Relaxed structures: PbTiO3

In PbTiO3, every Ti atom was replaced by Zr, Sn or Hf. Each began in the structure of PbTiO3, and the atoms and the lattice relaxed within its symmetry.

PbZrO3 (I4/m), relaxed in PBE (VASP):
{"group": "I4/m", "cell": {"a": 13.415, "c": 3.994}, "sites": [["O", "8h", 0.0235, 0.6021, 0.5], ["O", "8h", 0.0552, 0.2391, 0], ["O", "8h", 0.1652, 0.7134, 0], ["Pb", "8h", 0.1482, 0.1804, 0.5], ["Zr", "8h", 0.0329, 0.6461, 0]]}

PbSnO3 (I4/m), relaxed in PBE (VASP):
{"group": "I4/m", "cell": {"a": 13.525, "c": 3.936}, "sites": [["O", "8h", 0.0065, 0.6025, 0.5], ["O", "8h", 0.0582, 0.248, 0], ["O", "8h", 0.1671, 0.7198, 0], ["Pb", "8h", 0.1414, 0.1851, 0.5], ["Sn", "8h", 0.0414, 0.6445, 0]]}

PbHfO3 (I4/m), relaxed in PBE (VASP):
{"group": "I4/m", "cell": {"a": 13.326, "c": 3.966}, "sites": [["Hf", "8h", 0.0335, 0.6447, 0], ["O", "8h", 0.0234, 0.6014, 0.5], ["O", "8h", 0.0538, 0.2396, 0], ["O", "8h", 0.1647, 0.7123, 0], ["Pb", "8h", 0.1468, 0.1796, 0.5]]}

PbZrO3 (I4/m), held on the lattice of PbTiO3, relaxed in PBE (VASP):
{"group": "I4/m", "cell": {"a": 12.681, "c": 3.798}, "sites": [["O", "8h", 0.0305, 0.603, 0.5], ["O", "8h", 0.0438, 0.2041, 0], ["O", "8h", 0.1715, 0.6993, 0], ["Pb", "8h", 0.1528, 0.1554, 0.5], ["Zr", "8h", 0.0209, 0.657, 0]]}
